Relaxed structures: GeO2

One point defect at a time was put into GeO2: Ge vacancy; H interstitial. The perfect cell has 27 atoms. Its lattice was held, and the atoms relaxed.

A neutral H interstitial in GeO2 (P3121), 27-atom cell, relaxed in PBEsol (VASP):
28
Lattice="2.4939 -4.3195 -5.6916 -4.9878 0 -5.6916 2.4939 4.3195 -5.6916" pbc="T T T"
Ge -1.045 1.892 -13.222
O 0.636 1.648 -12.748
O 0.606 -1.897 -11.858
O -1.866 2.583 -11.816
Ge -1.089 -2.037 -11.421
O -1.702 -0.458 -10.948
O 3.191 -0.483 -10.88
O -1.311 -3.031 -9.97
O 1.183 1.309 -9.889
Ge -2.634 -0.093 -9.493
Ge 2.308 0.033 -9.449
O -1.294 2.928 -8.938
O 1.009 -1.166 -8.749
H 0.139 -0.65 -8.551
O -1.377 0.212 -8.233
O 0.775 -4.026 -8.113
O 3.34 0.316 -8.058
Ge -1.002 1.84 -7.577
Ge 1.339 -2.519 -7.446
O 3.057 -2.683 -7.148
O 0.656 1.6 -7.045
O 0.587 -1.806 -6.026
Ge -1.123 -1.972 -5.615
Ge 1.456 2.3 -5.632
O -1.776 -0.398 -5.205
O 1.313 1.268 -4.208
Ge -2.783 -0.059 -3.792
O 1.272 -1.345 -3.219
